Computed properties of Mn2SiMoO7 (Cm)

This crystal was derived from Mn2GeMoO7 (Cm; itself made from Mn2V2O7 by substitution) by replacing Ge by Si.

Structure relaxed by PBEsol in the program Quantum ESPRESSO. Also run on that structure: PBEsol+U (VASP; U = 3 eV on Ti d, U = 4 eV on Mn d, U = 4.38 eV on Mo d) and local-orbital PBE+U (SIESTA; U = 3.5 eV on Mn 3d, U = 3 eV on Ti 3d).

Computing times, on virtual CPUs of a shared server
Method | k-points | One run
PBEsol (Quantum ESPRESSO) | 5×5×6 | 2.6 min on 8 CPUs
PBEsol+U (VASP) | 5×5×6 | not given
PBE+U (SIESTA) | 5×5×6 | not given
One run is the wall time to compute the 11-atom cell from scratch, at fixed geometry with those k-points, plus any analysis of its bands, orbitals and charges, which differs between methods.

The formation energy's elemental references include antiferromagnetic fcc Mn. The spins were started parallel, and another order may lie lower.

{"space_group": "Cm (No. 8)", "abc_angstrom": [6.405, 8.609, 4.985], "angles": [90, 101.71, 90], "sites": [["O", "2a", 0.5185, 0, 0.5314], ["O", "4b", 0.2612, 0.1735, 0.7992], ["O", "4b", 0.2299, 0.3421, 0.2149], ["O", "2a", 0.1109, 0, 0.2386], ["O", "2a", 0.9285, 0, 0.6744], ["Mn", "4b", 0.4895, 0.307, 0.0158], ["Si", "2a", 0.7345, 0, 0.3983], ["Mo", "2a", 0.2465, 0, 0.5973]]}

Method | Band gap (eV) | Formation energy (eV/atom) | Spin moment per atom (μB) | Volume per atom (Å³)
PBEsol | 0.47 | −2.030 | 0.91 | 12.23
PBEsol+U | 1.05 | n/a | 0.91 | n/a
PBE+U | 0.96 | n/a | 0.91 | n/a

In PBEsol the valence edge is mainly Mn d and O p; the conduction edge is mainly Mo d and O p. The machine-learned potential MACE-MPA-0 disagrees on the volume per atom, giving 13.30 Å³.

At 0 K, the machine-learned potential MACE-MPA-0 finds no imaginary vibration in a supercell of 22 atoms.